Be2Cd3S3Se2 (R3m)

Be2Cd3S3Se2 was modelled from Mg2Cd3S3Se2 (R3m; itself made from CdS by substitution) by replacing Mg by Be.

r2SCAN: meta-GGA DFT (our DFT code), gave the structure
HSE06: hybrid DFT (our DFT code), at the r2SCAN geometry
PBEsol: plane-wave DFT (our DFT code), relaxed for itself

Computing times, on virtual CPUs of a shared AMD EPYC server
Method | k-points | One run
r2SCAN (our DFT code) | 7×7×7 | 1.8 min on 1 CPU
PBEsol (our DFT code) | 7×7×7 | 74 s on 1 CPU
OFR2 (VASP) | 7×7×7 | not given
r2SCAN+D4 (our DFT code) | 7×7×7 | 84 s on 1 CPU
HSE06 (our DFT code) | 4×4×4 | 87 s on 2 CPUs
One run is the wall time to compute the 10-atom cell from scratch, at fixed geometry with those k-points, plus any analysis of its bands, orbitals and charges, which differs between methods.

The formation energy's elemental references include the S8 molecule.

The crystal is trigonal (R3m). Its primitive cell in JSON:
{"lattice_angstrom": [[-1.9537, -3.3839, 0.0], [3.9074, 0.0, 0.0], [0.0, 2.2559, 16.6625]], "species": ["Be", "Be", "S", "S", "S", "Se", "Se", "Cd", "Cd", "Cd"], "fractional": [[0.589, 0.7945, 0.3835], [0.8153, 0.4077, 0.223], [0.0911, 0.5456, 0.6367], [0.2803, 0.1401, 0.4204], [0.5062, 0.7531, 0.2593], [0.9078, 0.9539, 0.8617], [0.7278, 0.3639, 0.0917], [0.0112, 0.0056, 0.0168], [0.1905, 0.5953, 0.7858], [0.3808, 0.1904, 0.5712]]}

At 0 K, r2SCAN finds a vibration that is very soft or unstable.

Property | r2SCAN | HSE06 | PBEsol
Band gap (eV) | 1.22 | 1.68 | 0.69
Formation energy (eV/atom) | −0.760 | n/a | −0.605
Volume per atom (Å³) | 22.03 | n/a | 21.47
Bulk modulus (GPa) | n/a | n/a | 62
Harmonic-mean electron mass (m_e) | 0.198 | n/a | 0.144
Harmonic-mean hole mass (m_e) | 0.44 | n/a | 0.33

In r2SCAN the gap is direct; the valence edge is mainly Se p.